Computed properties of PtRh2Zn (Cmmm)

This crystal was modelled from IrRh2Zn (Cmmm) by replacing Ir by Pt.

Structure relaxed by PBEsol in our DFT code. Also run on that structure: SCAN+rVV10 (VASP). Relaxed separately: the hybrid HSE06 (our DFT code) and the machine-learned potential MACE-MPA-0.

Computing times, on virtual CPUs of a shared Intel Xeon server
Method | k-points | One run
PBEsol (our DFT code) | 9×9×14 | 77 s on 1 CPU
r2SCAN (our DFT code) | 9×9×14 | 86 s on 1 CPU
SCAN+rVV10 (VASP) | 9×9×14 | not given
HSE12 (our DFT code) | 7×7×11 | 90 s on 4 CPUs
HSE06 (our DFT code) | 7×7×11 | 82 s on 4 CPUs
RPA@r2SCAN (VASP) | n/a | not given
MACE-MPA-0 | n/a | under 1 s on 1 CPU
PBEsol+DMFT (w2dynamics) | 18×10×10 | not given
One run is the wall time to compute the 4-atom cell from scratch, at fixed geometry with those k-points, plus any analysis of its bands, orbitals and charges, which differs between methods. The RPA's time for a cell covers about twenty starts of its program, on the primitive cell and several k-meshes, which count as one run. DMFT's k-points and times are for primitive cells, which can have fewer atoms, and one run covers its bands and all the iterations of its loop.

The Fermi velocity is from interpolated bands, which at times puts it 10 to 20% too low. HSE06 tends to make a metal's bands too wide and its moments too large, so a GGA is often nearer to measurement. SCAN+rVV10 is the meta-GGA SCAN with nonlocal correlation for dispersion forces. The density of states is a broadened average over interpolated bands, and can be 20% or more from the value at the Fermi level itself.

The crystal is orthorhombic (Cmmm). Its primitive cell in extended XYZ format, in Å:
4
Lattice="2.729 -3.7433 0 2.729 3.7433 0 0 0 2.707" pbc="T T T"
Zn 0 0 1.354
Rh 1.365 1.872 0
Rh 1.365 -1.872 0
Pt 2.729 0 1.354

At 0 K, PBEsol finds no imaginary vibration at the zone centre. The RPA's numerical error is about 5 meV per atom in a crystal with a clear gap and 15 in one without, or at times three times that, so it doesn't resolve smaller differences. In RPA@r2SCAN (VASP), at the PBEsol geometry and so with some strain energy, this crystal's formation energy from the elements is −0.227 eV/atom.

Property | PBEsol | HSE06 | MACE-MPA-0 | SCAN+rVV10
Formation energy (eV/atom) | −0.194 | −0.284 | −0.211 | n/a
Volume per atom (Å³) | 13.83 | 13.95 | 14.48 | n/a
Bulk modulus (GPa) | 246 | n/a | 216 | n/a
Density of states at E_F (states/eV per atom) | 0.88 | 0.54 | n/a | 0.80
Shear modulus (GPa) | 103 | n/a | 87 | n/a
Debye temperature from elasticity (K) | 376 | n/a | 349 | n/a
Highest phonon at Γ (cm⁻¹) | 247 | 236 | 213 | n/a
Mean Fermi velocity (10⁵ m/s) | 4.4 | 6.6 | n/a | 4.8

It has no band gap in PBEsol, and the states at the Fermi level are mainly Rh d and Pt d. It has none in HSE12 or HSE06 either. Dynamical mean-field theory (PBEsol+DMFT in w2dynamics; U = 4.5 eV and J = 0.67 eV on Rh d) describes the paramagnet at 600 K. Such results depend on U and J. The paramagnet is a Fermi liquid. It has a mass enhancement of 1.2 and no large unscreened d moment.